Relaxed structures: PtCoO2

In PtCoO2, every Pt atom was replaced by Ni or Pd. Each began in the structure of PtCoO2, and the atoms and the lattice relaxed within its symmetry.

PtCoO2 (R-3m), relaxed in AM05 (VASP):
{"group": "R-3m", "cell": {"a": 2.807, "c": 17.694}, "sites": [["Co", "3a", 0, 0, 0], ["O", "6c", 0, 0, 0.3878], ["Pt", "3b", 0, 0, 0.5]]}

PtCoO2 (R-3m), relaxed in vdW-DF2 (VASP):
{"group": "R-3m", "cell": {"a": 2.941, "c": 18.265}, "sites": [["Co", "3a", 0, 0, 0], ["O", "6c", 0, 0, 0.3874], ["Pt", "3b", 0, 0, 0.5]]}

NiCoO2 (R-3m), relaxed in r2SCAN (our DFT code):
{"group": "R-3m", "cell": {"a": 2.79, "c": 16.754}, "sites": [["Co", "3a", 0, 0, 0], ["Ni", "3b", 0, 0, 0.5], ["O", "6c", 0, 0, 0.392]]}

NiCoO2 (R-3m), relaxed in AM05 (VASP):
{"group": "R-3m", "cell": {"a": 2.78, "c": 16.664}, "sites": [["Co", "3a", 0, 0, 0], ["Ni", "3b", 0, 0, 0.5], ["O", "6c", 0, 0, 0.3921]]}

NiCoO2 (R-3m), relaxed in r2SCAN+rVV10 (our DFT code):
{"group": "R-3m", "cell": {"a": 2.778, "c": 16.743}, "sites": [["Co", "3a", 0, 0, 0], ["Ni", "3b", 0, 0, 0.5], ["O", "6c", 0, 0, 0.3921]]}

NiCoO2 (R-3m), relaxed in HSE06 (our DFT code):
{"group": "R-3m", "cell": {"a": 2.798, "c": 16.702}, "sites": [["Co", "3a", 0, 0, 0], ["Ni", "3b", 0, 0, 0.5], ["O", "6c", 0, 0, 0.3913]]}

NiCoO2 (R-3m), held on the lattice of PtCoO2, spin-polarized, relaxed in r2SCAN (our DFT code):
{"group": "R-3m", "cell": {"a": 2.823, "c": 17.786}, "sites": [["Co", "3a", 0, 0, 0], ["Ni", "3b", 0, 0, 0.5], ["O", "6c", 0, 0, 0.391]]}

NiCoO2 (R-3m), held on the lattice of PtCoO2, spin-polarized, relaxed in AM05 (VASP) (doubtful):
{"group": "R-3m", "cell": {"a": 2.807, "c": 17.694}, "sites": [["Co", "3a", 0, 0, 0], ["Ni", "3b", 0, 0, 0.5], ["O", "6c", 0, 0, 0.3921]]}

NiCoO2 (R-3m), held on the lattice of PtCoO2, spin-polarized, relaxed in r2SCAN+rVV10 (our DFT code):
{"group": "R-3m", "cell": {"a": 2.812, "c": 17.76}, "sites": [["Co", "3a", 0, 0, 0], ["Ni", "3b", 0, 0, 0.5], ["O", "6c", 0, 0, 0.3911]]}
